Cubic Fe2HgCd from first principles

This crystal was modelled from Mn2HgZn (Fm-3m; itself made from MnZn by substitution) by replacing Zn by Cd, then replacing Mn by Fe.

Method
The geometry is from PBE (VASP, 500 eV cutoff) under symmetry constraints. Single-point runs followed with revTPSS (VASP). Values from the machine-learned potential MACE-MPA-0 follow a separate relaxation.

Computing times, on virtual CPUs of a shared server
Method | k-points | One run
PBE (VASP) | 11×11×11 | 2.9 min on 1 CPU
revTPSS (VASP) | 11×11×11 | 5.7 min on 4 CPUs
MACE-MPA-0 | n/a | under 1 s on 1 CPU
One run is the wall time to compute the 4-atom cell from scratch, at fixed geometry with those k-points, plus any analysis of its bands, orbitals and charges, which differs between methods.

A machine-learned potential finds that this structure, once disturbed, distorts and gains at least 112 meV per atom. The density of states is a broadened average over interpolated bands, and can be 20% or more from the value at the Fermi level itself. The Fermi velocity is from interpolated bands, which at times puts it 10 to 20% too low. Bulk Fe2HgCd was computed with one antiparallel order, which can lower its symmetry. At its relaxed geometry under PBE, the parallel order ends about 165 meV per magnetic atom lower, so the moment, gap and stability given are not the ground state's.

Structure
{"space_group": "Fm-3m (No. 225)", "abc_angstrom": [6.443, 6.443, 6.443], "angles": [90, 90, 90], "sites": [["Fe", "8c", 0.25, 0.25, 0.25], ["Cd", "4b", 0, 0, 0.5], ["Hg", "4a", 0, 0, 0]]}

Properties
Property | Method and value
Formation energy (eV/atom) | PBE gives 0.553, MACE-MPA-0 gives 0.482
Volume per atom (Å³) | PBE gives 16.72, MACE-MPA-0 gives 16.54
Density of states at E_F (states/eV per atom) | PBE gives 1.82, revTPSS gives 1.53
Highest phonon at Γ (cm⁻¹) | PBE gives 178, MACE-MPA-0 gives 172
Mean Fermi velocity (10⁵ m/s) | PBE gives 1.6, revTPSS gives 2.0

It has no band gap in PBE, and the states at the Fermi level are mainly Fe d.

Stability
At 0 K, PBE finds no imaginary vibration at the zone centre, though MACE-MPA-0 finds it unstable against strain. In PBE it is unstable against its elements.